Relaxed structures: Ti4Cr2C3N3

One point defect at a time was put into Ti4Cr2C3N3: Cr-on-Ti antisite (site 4 of 4); Ti-on-Cr antisite (next to 3 C and 3 N). The perfect cell has 48 atoms. Its lattice was held, and the atoms relaxed.

Ti4Cr2C3N3 (P3m1), spin-polarized, relaxed in r2SCAN:
{"group": "P3m1", "cell": {"a": 3.023, "c": 14.553}, "sites": [["C", "1a", 0, 0, 0.7518], ["C", "1b", "1/3", "2/3", 0.9259], ["C", "1c", "2/3", "1/3", 0.5777], ["Cr", "1a", 0, 0, 0.9985], ["Cr", "1c", "2/3", "1/3", 0.3302], ["N", "1a", 0, 0, 0.2503], ["N", "1b", "1/3", "2/3", 0.4089], ["N", "1c", "2/3", "1/3", 0.0903], ["Ti", "1a", 0, 0, 0.4959], ["Ti", "1b", "1/3", "2/3", 0.1657], ["Ti", "1b", "1/3", "2/3", 0.667], ["Ti", "1c", "2/3", "1/3", 0.8376]]}

Ti4Cr2C3N3 (P3m1), spin-polarized, relaxed in r2SCAN+rVV10:
{"group": "P3m1", "cell": {"a": 3.018, "c": 14.516}, "sites": [["C", "1a", 0, 0, 0.2481], ["C", "1b", "1/3", "2/3", 0.0739], ["C", "1c", "2/3", "1/3", 0.4224], ["Cr", "1a", 0, 0, 0.0011], ["Cr", "1c", "2/3", "1/3", 0.6699], ["N", "1a", 0, 0, 0.7497], ["N", "1b", "1/3", "2/3", 0.5912], ["N", "1c", "2/3", "1/3", 0.9099], ["Ti", "1a", 0, 0, 0.5043], ["Ti", "1b", "1/3", "2/3", 0.333], ["Ti", "1b", "1/3", "2/3", 0.8343], ["Ti", "1c", "2/3", "1/3", 0.1622]]}

A neutral Cr-on-Ti antisite (site 4 of 4) in Ti4Cr2C3N3 (P3m1), 48-atom cell, spin-polarized, relaxed in r2SCAN:
{"group": "P3m1", "cell": {"a": 6.046, "c": 14.553}, "sites": [["C", "1a", 0, 0, 0.4216], ["C", "1b", "1/3", "2/3", 0.075], ["C", "1c", "2/3", "1/3", 0.2472], ["C", "3d", 0.0001, 0.5001, 0.4216], ["C", "3d", 0.1654, 0.3309, 0.2471], ["C", "3d", 0.3267, 0.1633, 0.0747], ["Cr", "1a", 0, 0, 0.1685], ["Cr", "1a", 0, 0, 0.6696], ["Cr", "1c", "2/3", "1/3", 0], ["Cr", "3d", 0.0002, 0.5001, 0.6697], ["Cr", "3d", 0.1656, 0.3312, 0.003], ["N", "1a", 0, 0, 0.9099], ["N", "1b", "1/3", "2/3", 0.5907], ["N", "1c", "2/3", "1/3", 0.7495], ["N", "3d", 0.1668, 0.3336, 0.7498], ["N", "3d", 0.3333, 0.1666, 0.5907], ["N", "3d", 0.5007, 0.0015, 0.9105], ["Ti", "1b", "1/3", "2/3", 0.3318], ["Ti", "1b", "1/3", "2/3", 0.8347], ["Ti", "1c", "2/3", "1/3", 0.5035], ["Ti", "3d", 0.0006, 0.5003, 0.1622], ["Ti", "3d", 0.1666, 0.3332, 0.5034], ["Ti", "3d", 0.3331, 0.1665, 0.3322], ["Ti", "3d", 0.3333, 0.1666, 0.8344]]}

A neutral Cr-on-Ti antisite (site 4 of 4) in Ti4Cr2C3N3 (P3m1), 48-atom cell, spin-polarized, relaxed in PBEsol (doubtful):
{"group": "P3m1", "cell": {"a": 5.987, "c": 14.302}, "sites": [["C", "1a", 0, 0, 0.4215], ["C", "1b", "1/3", "2/3", 0.0712], ["C", "1c", "2/3", "1/3", 0.2464], ["C", "3d", 0.0003, 0.5002, 0.4218], ["C", "3d", 0.1637, 0.3274, 0.2448], ["C", "3d", 0.3294, 0.1647, 0.0731], ["Cr", "1a", 0, 0, 0.1615], ["Cr", "1a", 0, 0, 0.6726], ["Cr", "1c", "2/3", "1/3", 0.0029], ["Cr", "3d", 0.0005, 0.5002, 0.6715], ["Cr", "3d", 0.1631, 0.3263, 0.0005], ["N", "1a", 0, 0, 0.9137], ["N", "1b", "1/3", "2/3", 0.593], ["N", "1c", "2/3", "1/3", 0.7493], ["N", "3d", 0.1668, 0.3336, 0.7493], ["N", "3d", 0.3331, 0.1665, 0.593], ["N", "3d", 0.5004, 0.0007, 0.9126], ["Ti", "1b", "1/3", "2/3", 0.3314], ["Ti", "1b", "1/3", "2/3", 0.8329], ["Ti", "1c", "2/3", "1/3", 0.5066], ["Ti", "3d", 0.0004, 0.5002, 0.1607], ["Ti", "3d", 0.1667, 0.3334, 0.5065], ["Ti", "3d", 0.3326, 0.1663, 0.3327], ["Ti", "3d", 0.3334, 0.1667, 0.8325]]}

A neutral Cr-on-Ti antisite (site 4 of 4) in Ti4Cr2C3N3 (P3m1), 48-atom cell, spin-polarized, relaxed in r2SCAN+rVV10:
{"group": "P3m1", "cell": {"a": 6.036, "c": 14.516}, "sites": [["C", "1a", 0, 0, 0.4216], ["C", "1b", "1/3", "2/3", 0.0747], ["C", "1c", "2/3", "1/3", 0.247], ["C", "3d", 0.0001, 0.5001, 0.4216], ["C", "3d", 0.1653, 0.3307, 0.2469], ["C", "3d", 0.3266, 0.1633, 0.0746], ["Cr", "1a", 0, 0, 0.1679], ["Cr", "1a", 0, 0, 0.6698], ["Cr", "1c", "2/3", "1/3", 0.9994], ["Cr", "3d", 0.0002, 0.5001, 0.6698], ["Cr", "3d", 0.1655, 0.3309, 0.0025], ["N", "1a", 0, 0, 0.9104], ["N", "1b", "1/3", "2/3", 0.5909], ["N", "1c", "2/3", "1/3", 0.7496], ["N", "3d", 0.1668, 0.3336, 0.7499], ["N", "3d", 0.3333, 0.1666, 0.5909], ["N", "3d", 0.5007, 0.0013, 0.9109], ["Ti", "1b", "1/3", "2/3", 0.3318], ["Ti", "1b", "1/3", "2/3", 0.8347], ["Ti", "1c", "2/3", "1/3", 0.5038], ["Ti", "3d", 0.0006, 0.5003, 0.1619], ["Ti", "3d", 0.1666, 0.3332, 0.5037], ["Ti", "3d", 0.3331, 0.1665, 0.3322], ["Ti", "3d", 0.3333, 0.1666, 0.8344]]}

A neutral Ti-on-Cr antisite (next to 3 C and 3 N) in Ti4Cr2C3N3 (P3m1), 48-atom cell, spin-polarized, relaxed in r2SCAN:
{"group": "P3m1", "cell": {"a": 6.046, "c": 14.553}, "sites": [["C", "1a", 0, 0, 0.249], ["C", "1b", "1/3", "2/3", 0.4226], ["C", "1c", "2/3", "1/3", 0.074], ["C", "3d", 0.1683, 0.3365, 0.0763], ["C", "3d", 0.3332, 0.1666, 0.4228], ["C", "3d", 0.5003, 0.0006, 0.249], ["Cr", "1b", "1/3", "2/3", 0.6695], ["Cr", "3d", 0.3332, 0.1666, 0.6695], ["Cr", "3d", 0.5005, 0.0009, 0.0003], ["N", "1a", 0, 0, 0.7487], ["N", "1b", "1/3", "2/3", 0.9086], ["N", "1c", "2/3", "1/3", 0.5911], ["N", "3d", 0.1668, 0.3336, 0.5912], ["N", "3d", 0.3334, 0.1667, 0.9109], ["N", "3d", 0.5002, 0.0003, 0.749], ["Ti", "1a", 0, 0, 0.504], ["Ti", "1a", 0, 0, 0.9966], ["Ti", "1b", "1/3", "2/3", 0.1625], ["Ti", "1c", "2/3", "1/3", 0.3337], ["Ti", "1c", "2/3", "1/3", 0.8354], ["Ti", "3d", 0.1668, 0.3336, 0.3338], ["Ti", "3d", 0.1687, 0.3374, 0.8307], ["Ti", "3d", 0.3341, 0.167, 0.1635], ["Ti", "3d", 0.5001, 0.0002, 0.5045]]}

A neutral Ti-on-Cr antisite (next to 3 C and 3 N) in Ti4Cr2C3N3 (P3m1), 48-atom cell, spin-polarized, relaxed in PBEsol:
{"group": "P3m1", "cell": {"a": 5.987, "c": 14.302}, "sites": [["C", "1a", 0, 0, 0.0709], ["C", "1b", "1/3", "2/3", 0.2481], ["C", "1c", "2/3", "1/3", 0.4234], ["C", "3d", 0.1667, 0.3334, 0.4234], ["C", "3d", 0.3324, 0.1662, 0.2486], ["C", "3d", 0.5038, 0.0075, 0.074], ["Cr", "1c", "2/3", "1/3", 0.6725], ["Cr", "3d", 0.1668, 0.3335, 0.6711], ["Cr", "3d", 0.335, 0.1675, 0.0002], ["N", "1a", 0, 0, 0.593], ["N", "1b", "1/3", "2/3", 0.7476], ["N", "1c", "2/3", "1/3", 0.9099], ["N", "3d", 0.1661, 0.3323, 0.9114], ["N", "3d", 0.3318, 0.1659, 0.7475], ["N", "3d", 0.5001, 0.0002, 0.5931], ["Ti", "1a", 0, 0, 0.3344], ["Ti", "1a", 0, 0, 0.8331], ["Ti", "1b", "1/3", "2/3", 0.5071], ["Ti", "1b", "1/3", "2/3", 0.9923], ["Ti", "1c", "2/3", "1/3", 0.1632], ["Ti", "3d", 0.0002, 0.5001, 0.3345], ["Ti", "3d", 0.1666, 0.3331, 0.1622], ["Ti", "3d", 0.3334, 0.1667, 0.5075], ["Ti", "3d", 0.5025, 0.005, 0.8279]]}

A neutral Ti-on-Cr antisite (next to 3 C and 3 N) in Ti4Cr2C3N3 (P3m1), 48-atom cell, spin-polarized, relaxed in r2SCAN+rVV10:
{"group": "P3m1", "cell": {"a": 6.036, "c": 14.516}, "sites": [["C", "1a", 0, 0, 0.2489], ["C", "1b", "1/3", "2/3", 0.4227], ["C", "1c", "2/3", "1/3", 0.0738], ["C", "3d", 0.1683, 0.3366, 0.0761], ["C", "3d", 0.3332, 0.1666, 0.4228], ["C", "3d", 0.5003, 0.0005, 0.249], ["Cr", "1b", "1/3", "2/3", 0.6697], ["Cr", "3d", 0.3332, 0.1666, 0.6696], ["Cr", "3d", 0.5004, 0.0008, 0], ["N", "1a", 0, 0, 0.7486], ["N", "1b", "1/3", "2/3", 0.9088], ["N", "1c", "2/3", "1/3", 0.5912], ["N", "3d", 0.1668, 0.3336, 0.5914], ["N", "3d", 0.3334, 0.1667, 0.9109], ["N", "3d", 0.5002, 0.0004, 0.749], ["Ti", "1a", 0, 0, 0.5042], ["Ti", "1a", 0, 0, 0.9964], ["Ti", "1b", "1/3", "2/3", 0.1625], ["Ti", "1c", "2/3", "1/3", 0.3337], ["Ti", "1c", "2/3", "1/3", 0.8352], ["Ti", "3d", 0.1668, 0.3336, 0.3338], ["Ti", "3d", 0.1687, 0.3374, 0.8306], ["Ti", "3d", 0.3341, 0.1671, 0.1633], ["Ti", "3d", 0.5001, 0.0002, 0.5048]]}
